Relaxed structures: Ag2CuSn

In Ag2CuSn, every Cu atom was replaced by Ni, Pd or Au. Each began in the structure of Ag2CuSn, and the atoms and the lattice relaxed within its symmetry.

Ag2CuSn (Pm), relaxed in PBE (VASP):
{"group": "Pm", "cell": {"a": 5.161, "b": 4.668, "c": 5.951, "beta": 91.51}, "sites": [["Ag", "1a", 0.1417, 0, 0.7401], ["Ag", "1a", 0.1686, 0, 0.2573], ["Ag", "1b", 0.3127, 0.5, 0.9991], ["Ag", "1b", 0.8341, 0.5, 0.2604], ["Cu", "1a", 0.676, 0, 0.5044], ["Cu", "1b", 0.8364, 0.5, 0.7399], ["Sn", "1a", 0.6713, 0, 0.9866], ["Sn", "1b", 0.3591, 0.5, 0.5123]]}

Ag2CuSn (Pm), relaxed in r2SCAN+D3(BJ) (VASP):
{"group": "Pm", "cell": {"a": 5.027, "b": 4.578, "c": 5.889, "beta": 91.24}, "sites": [["Ag", "1a", 0.1443, 0, 0.7385], ["Ag", "1a", 0.1705, 0, 0.2565], ["Ag", "1b", 0.3156, 0.5, 0.9981], ["Ag", "1b", 0.8318, 0.5, 0.2612], ["Cu", "1a", 0.6712, 0, 0.5087], ["Cu", "1b", 0.8352, 0.5, 0.7384], ["Sn", "1a", 0.6765, 0, 0.9862], ["Sn", "1b", 0.3549, 0.5, 0.5123]]}

Ag2AuSn (Pm), relaxed in PBE (VASP):
{"group": "Pm", "cell": {"a": 5.267, "b": 4.904, "c": 6.026, "beta": 90.11}, "sites": [["Ag", "1a", 0.1594, 0, 0.2514], ["Ag", "1a", 0.1614, 0, 0.7509], ["Ag", "1b", 0.3222, 0.5, 0.997], ["Ag", "1b", 0.8439, 0.5, 0.7484], ["Au", "1a", 0.6702, 0, 0.5095], ["Au", "1b", 0.8379, 0.5, 0.2418], ["Sn", "1a", 0.6618, 0, 0.0053], ["Sn", "1b", 0.3433, 0.5, 0.4957]]}

Ag2AuSn (Pm), relaxed in r2SCAN+D3(BJ) (VASP):
{"group": "Pm", "cell": {"a": 5.167, "b": 4.816, "c": 5.934, "beta": 90.24}, "sites": [["Ag", "1a", 0.1607, 0, 0.7518], ["Ag", "1a", 0.161, 0, 0.2508], ["Ag", "1b", 0.3253, 0.5, 0.997], ["Ag", "1b", 0.8438, 0.5, 0.7486], ["Au", "1a", 0.6661, 0, 0.5086], ["Au", "1b", 0.8377, 0.5, 0.2422], ["Sn", "1a", 0.665, 0, 0.0046], ["Sn", "1b", 0.3403, 0.5, 0.4964]]}

Ag2PdSn (Pm), held on the lattice of Ag2CuSn, relaxed in PBE (VASP):
{"group": "Pm", "cell": {"a": 5.161, "b": 4.668, "c": 5.951, "beta": 91.51}, "sites": [["Ag", "1a", 0.1543, 0, 0.7369], ["Ag", "1a", 0.1608, 0, 0.2475], ["Ag", "1b", 0.3273, 0.5, 0.0053], ["Ag", "1b", 0.8445, 0.5, 0.261], ["Pd", "1a", 0.652, 0, 0.4902], ["Pd", "1b", 0.8287, 0.5, 0.7621], ["Sn", "1a", 0.6775, 0, 0.9827], ["Sn", "1b", 0.355, 0.5, 0.5142]]}
